Relaxed structures: RhNi3

Films of RhNi3 were cut with (0001) or (10-10) faces. Each has the bulk's composition, and bare surfaces. The in-plane lattice was held at the bulk's, and all atoms relaxed.

RhNi3 (P63/mmc), spin-polarized, relaxed in PBEsol (GPAW):
{"group": "P6_3/mmc", "cell": {"a": 5.065, "c": 4.101}, "sites": [["Ni", "6h", 0.1632, 0.3265, 0.75], ["Rh", "2c", "1/3", "2/3", 0.25]]}

The (0001) surface of RhNi3 (P63/mmc), 8.2 Å film, spin-polarized, relaxed in PBEsol (GPAW):
16
Lattice="5.0651 0 0 -2.5325 4.3865 0 0 0 19.1402" pbc="T T F"
Ni 1.259 0.727 6.535
Ni 3.806 0.727 6.535
Rh 0 2.924 6.499
Ni 2.533 2.933 6.535
Ni 0 1.439 8.543
Rh 2.533 1.462 8.544
Ni -1.286 3.667 8.543
Ni 1.286 3.667 8.543
Ni 1.247 0.72 10.597
Ni 3.819 0.72 10.597
Rh 0 2.924 10.596
Ni 2.533 2.947 10.597
Ni 0 1.454 12.605
Rh 2.533 1.462 12.641
Ni -1.274 3.66 12.605
Ni 1.274 3.66 12.605

The (10-10) surface of RhNi3 (P63/mmc), 8.8 Å film, spin-polarized, relaxed in r2SCAN (VASP):
16
Lattice="5.0821 0 0 0 4.1181 0 0 0 20.2966" pbc="T T F"
Rh 0 1.03 6.547
Ni 2.541 1.03 6.619
Ni 1.32 3.089 7.192
Ni 3.762 3.089 7.192
Ni 1.293 1.03 8.68
Ni 3.789 1.03 8.68
Rh 0 3.089 9.406
Ni 2.541 3.089 9.397
Ni 0 1.03 10.9
Rh 2.541 1.03 10.891
Ni 1.248 3.089 11.617
Ni 3.834 3.089 11.617
Ni 1.221 1.03 13.105
Ni 3.861 1.03 13.105
Ni 0 3.089 13.677
Rh 2.541 3.089 13.75

The (10-10) surface of RhNi3 (P63/mmc), 8.8 Å film, spin-polarized, relaxed in PBEsol (GPAW):
16
Lattice="5.0651 0 0 0 4.1006 0 0 0 20.2966" pbc="T T F"
Rh 0 1.025 6.567
Ni 2.533 1.025 6.668
Ni 1.309 3.075 7.196
Ni 3.756 3.075 7.196
Ni 1.284 1.025 8.701
Ni 3.781 1.025 8.701
Rh 0 3.075 9.393
Ni 2.533 3.075 9.391
Ni 0 1.025 10.905
Rh 2.533 1.025 10.904
Ni 1.248 3.075 11.596
Ni 3.817 3.075 11.596
Ni 1.224 1.025 13.101
Ni 3.841 1.025 13.101
Ni 0 3.075 13.629
Rh 2.533 3.075 13.73
